Relaxed structures: LaTaO4

Films of LaTaO4 with (010) faces were cut to different thicknesses. Each has the bulk's composition, and bare surfaces. The in-plane lattice was held at the bulk's, and all atoms relaxed.

LaTaO4 (P2/c), relaxed in r2SCAN+rVV10 (our DFT code):
{"group": "P2/c", "cell": {"a": 5.309, "b": 5.686, "c": 5.468, "beta": 96.63}, "sites": [["La", "2e", 0, 0.2343, 0.75], ["O", "4g", 0.2601, 0.0994, 0.1149], ["O", "4g", 0.2793, 0.4383, 0.493], ["Ta", "2f", 0.5, 0.3173, 0.25]]}

LaTaO4 (P2/c), relaxed in vdW-DF-C09 (SIESTA):
{"group": "P2/c", "cell": {"a": 5.316, "b": 5.666, "c": 5.467, "beta": 96.71}, "sites": [["La", "2e", 0, 0.2365, 0.75], ["O", "4g", 0.2596, 0.0955, 0.1139], ["O", "4g", 0.2778, 0.4407, 0.4915], ["Ta", "2f", 0.5, 0.3157, 0.25]]}

The (010) surface of LaTaO4 (P2/c), 5.7 Å film, relaxed in r2SCAN (our DFT code):
12
Lattice="5.4802 0.0182 0 -0.6302 5.2825 0 0 0 17.5473" pbc="T T F"
O 0.128 1.577 6.481
O 1.982 3.715 6.481
La 4.11 0.014 7.321
Ta 1.055 2.646 7.638
O 2.451 1.422 8.324
O -0.341 3.87 8.324
O 5.191 1.431 9.224
O 2.399 3.879 9.224
Ta 3.795 2.655 9.91
La 1.37 0.005 10.226
O 2.868 1.586 11.066
O 4.722 3.724 11.066

The (010) surface of LaTaO4 (P2/c), 5.7 Å film, relaxed in PBEsol (our DFT code):
12
Lattice="5.455 0 0 -0.6448 5.2557 0 0 0 17.5473" pbc="T T F"
O 0.122 1.554 6.49
O 1.961 3.702 6.49
La 4.091 0 7.341
Ta 1.041 2.628 7.653
O 2.448 1.404 8.329
O -0.365 3.852 8.329
O 5.175 1.404 9.218
O 2.362 3.851 9.218
Ta 3.769 2.628 9.894
La 1.364 0 10.206
O 2.849 1.554 11.057
O 4.688 3.702 11.057

The (010) surface of LaTaO4 (P2/c), 5.7 Å film, relaxed in vdW-DF-C09 (SIESTA):
12
Lattice="5.4663 0.0129 0 -0.6337 5.2783 0 0 0 17.5473" pbc="T T F"
O 0.129 1.57 6.471
O 1.97 3.714 6.471
La 4.1 0.01 7.332
Ta 1.05 2.642 7.645
O 2.451 1.413 8.341
O -0.351 3.872 8.341
O 5.184 1.42 9.207
O 2.382 3.878 9.207
Ta 3.783 2.649 9.902
La 1.367 0.003 10.216
O 2.862 1.577 11.076
O 4.703 3.721 11.076

The (010) surface of LaTaO4 (P2/c), 11.3 Å film, relaxed in r2SCAN (our DFT code):
24
Lattice="5.4802 0.0182 0 -0.6302 5.2825 0 0 0 23.2187" pbc="T T F"
O 0.177 1.544 6.459
O 1.933 3.748 6.459
La 4.11 0.014 7.277
Ta 1.055 2.646 7.634
O 2.503 1.439 8.32
O -0.393 3.852 8.32
O 5.245 1.5 9.146
O 2.345 3.81 9.146
Ta 3.795 2.655 9.813
La 1.37 0.005 10.252
O 3.157 1.4 11.026
O 4.433 3.91 11.026
O 0.417 1.391 12.193
O 1.693 3.901 12.193
La 4.11 0.014 12.966
Ta 1.055 2.646 13.406
O 2.505 1.49 14.073
O -0.395 3.801 14.073
O 5.243 1.448 14.898
O 2.347 3.862 14.898
Ta 3.795 2.655 15.585
La 1.37 0.005 15.941
O 2.917 1.553 16.759
O 4.673 3.757 16.759

The (010) surface of LaTaO4 (P2/c), 11.3 Å film, relaxed in PBEsol (our DFT code):
24
Lattice="5.455 0 0 -0.6448 5.2557 0 0 0 23.2187" pbc="T T F"
O 0.17 1.519 6.489
O 1.913 3.736 6.489
La 4.091 0 7.327
Ta 1.041 2.628 7.668
O 2.495 1.425 8.354
O -0.413 3.83 8.354
O 5.22 1.462 9.162
O 2.317 3.794 9.162
Ta 3.769 2.628 9.82
La 1.364 0 10.266
O 3.14 1.371 11.043
O 4.397 3.885 11.043
O 0.413 1.371 12.176
O 1.67 3.885 12.176
La 4.091 0 12.952
Ta 1.041 2.628 13.399
O 2.493 1.462 14.057
O -0.41 3.794 14.057
O 5.223 1.425 14.865
O 2.315 3.83 14.865
Ta 3.769 2.628 15.55
La 1.364 0 15.892
O 2.897 1.519 16.73
O 4.64 3.736 16.73

The (010) surface of LaTaO4 (P2/c), 11.3 Å film, relaxed in vdW-DF-C09 (SIESTA):
24
Lattice="5.4663 0.0129 0 -0.6337 5.2783 0 0 0 23.2187" pbc="T T F"
O 0.181 1.533 6.475
O 1.918 3.752 6.475
La 4.1 0.01 7.326
Ta 1.05 2.642 7.664
O 2.496 1.434 8.371
O -0.396 3.851 8.371
O 5.221 1.477 9.157
O 2.345 3.821 9.157
Ta 3.783 2.649 9.842
La 1.367 0.003 10.261
O 3.14 1.394 11.07
O 4.426 3.903 11.07
O 0.407 1.388 12.149
O 1.693 3.897 12.149
La 4.1 0.01 12.958
Ta 1.05 2.642 13.377
O 2.488 1.47 14.062
O -0.388 3.815 14.062
O 5.229 1.44 14.848
O 2.337 3.857 14.848
Ta 3.783 2.649 15.555
La 1.367 0.003 15.893
O 2.914 1.539 16.744
O 4.651 3.758 16.744

The (010) surface of LaTaO4 (P2/c), 17.0 Å film, relaxed in r2SCAN (our DFT code):
36
Lattice="5.4802 0.0182 0 -0.6302 5.2825 0 0 0 28.8901" pbc="T T F"
O 0.18 1.542 6.435
O 1.93 3.75 6.435
La 4.11 0.014 7.253
Ta 1.055 2.646 7.611
O 2.506 1.441 8.297
O -0.396 3.85 8.297
O 5.246 1.499 9.119
O 2.344 3.811 9.119
Ta 3.795 2.655 9.783
La 1.37 0.005 10.232
O 3.168 1.4 11.003
O 4.422 3.91 11.003
O 0.456 1.376 12.17
O 1.654 3.916 12.17
La 4.11 0.014 12.927
Ta 1.055 2.646 13.4
O 2.529 1.487 14.083
O -0.419 3.804 14.083
O 5.269 1.496 14.807
O 2.321 3.813 14.807
Ta 3.795 2.655 15.49
La 1.37 0.005 15.963
O 3.196 1.385 16.72
O 4.394 3.925 16.72
O 0.428 1.391 17.887
O 1.682 3.901 17.887
La 4.11 0.014 18.658
Ta 1.055 2.646 19.107
O 2.506 1.49 19.771
O -0.396 3.801 19.771
O 5.246 1.451 20.593
O 2.344 3.859 20.593
Ta 3.795 2.655 21.279
La 1.37 0.005 21.638
O 2.92 1.551 22.455
O 4.67 3.759 22.455

The (010) surface of LaTaO4 (P2/c), 17.0 Å film, relaxed in PBEsol (our DFT code):
36
Lattice="5.455 0 0 -0.6448 5.2557 0 0 0 28.8901" pbc="T T F"
O 0.173 1.518 6.489
O 1.91 3.738 6.489
La 4.091 0 7.326
Ta 1.041 2.628 7.669
O 2.498 1.427 8.355
O -0.415 3.829 8.355
O 5.22 1.462 9.16
O 2.317 3.794 9.16
Ta 3.769 2.628 9.816
La 1.364 0 10.269
O 3.151 1.371 11.046
O 4.387 3.884 11.046
O 0.452 1.354 12.175
O 1.631 3.901 12.175
La 4.091 0 12.94
Ta 1.041 2.628 13.412
O 2.513 1.463 14.095
O -0.43 3.792 14.095
O 5.241 1.463 14.795
O 2.297 3.792 14.795
Ta 3.769 2.628 15.478
La 1.364 0 15.95
O 3.18 1.354 16.715
O 4.358 3.901 16.715
O 0.423 1.371 17.844
O 1.659 3.884 17.844
La 4.091 0 18.621
Ta 1.041 2.628 19.074
O 2.493 1.462 19.73
O -0.41 3.794 19.73
O 5.225 1.427 20.535
O 2.313 3.829 20.535
Ta 3.769 2.628 21.221
La 1.364 0 21.564
O 2.9 1.518 22.401
O 4.638 3.738 22.401

The (010) surface of LaTaO4 (P2/c), 17.0 Å film, relaxed in r2SCAN+rVV10 (our DFT code):
36
Lattice="5.4679 0.0171 0 -0.6298 5.2715 0 0 0 28.8901" pbc="T T F"
O 0.183 1.535 6.469
O 1.921 3.745 6.469
La 4.101 0.013 7.287
Ta 1.052 2.64 7.648
O 2.502 1.437 8.335
O -0.398 3.843 8.335
O 5.232 1.492 9.147
O 2.34 3.805 9.147
Ta 3.786 2.649 9.815
La 1.367 0.004 10.256
O 3.158 1.397 11.037
O 4.414 3.9 11.037
O 0.452 1.373 12.17
O 1.652 3.907 12.17
La 4.101 0.013 12.937
Ta 1.052 2.64 13.401
O 2.519 1.48 14.09
O -0.415 3.8 14.09
O 5.253 1.489 14.8
O 2.319 3.808 14.8
Ta 3.786 2.649 15.489
La 1.367 0.004 15.953
O 3.186 1.382 16.72
O 4.386 3.915 16.72
O 0.424 1.389 17.853
O 1.68 3.892 17.853
La 4.101 0.013 18.634
Ta 1.052 2.64 19.076
O 2.498 1.483 19.743
O -0.394 3.797 19.743
O 5.236 1.446 20.555
O 2.336 3.851 20.555
Ta 3.786 2.649 21.242
La 1.367 0.004 21.603
O 2.917 1.544 22.421
O 4.655 3.753 22.421

The (010) surface of LaTaO4 (P2/c), 17.0 Å film, relaxed in vdW-DF-C09 (SIESTA):
36
Lattice="5.4663 0.0129 0 -0.6337 5.2783 0 0 0 28.8901" pbc="T T F"
O 0.183 1.532 6.477
O 1.916 3.753 6.477
La 4.1 0.01 7.328
Ta 1.05 2.642 7.667
O 2.498 1.436 8.374
O -0.398 3.849 8.374
O 5.221 1.476 9.157
O 2.344 3.821 9.157
Ta 3.783 2.649 9.841
La 1.367 0.003 10.265
O 3.149 1.395 11.076
O 4.417 3.902 11.076
O 0.446 1.371 12.156
O 1.653 3.914 12.156
La 4.1 0.01 12.953
Ta 1.05 2.642 13.396
O 2.51 1.473 14.104
O -0.411 3.812 14.104
O 5.243 1.479 14.786
O 2.322 3.819 14.786
Ta 3.783 2.649 15.494
La 1.367 0.003 15.937
O 3.179 1.378 16.734
O 4.386 3.92 16.734
O 0.416 1.389 17.814
O 1.683 3.896 17.814
La 4.1 0.01 18.625
Ta 1.05 2.642 19.049
O 2.488 1.47 19.733
O -0.389 3.815 19.733
O 5.231 1.442 20.516
O 2.335 3.856 20.516
Ta 3.783 2.649 21.223
La 1.367 0.003 21.562
O 2.916 1.538 22.413
O 4.649 3.76 22.413
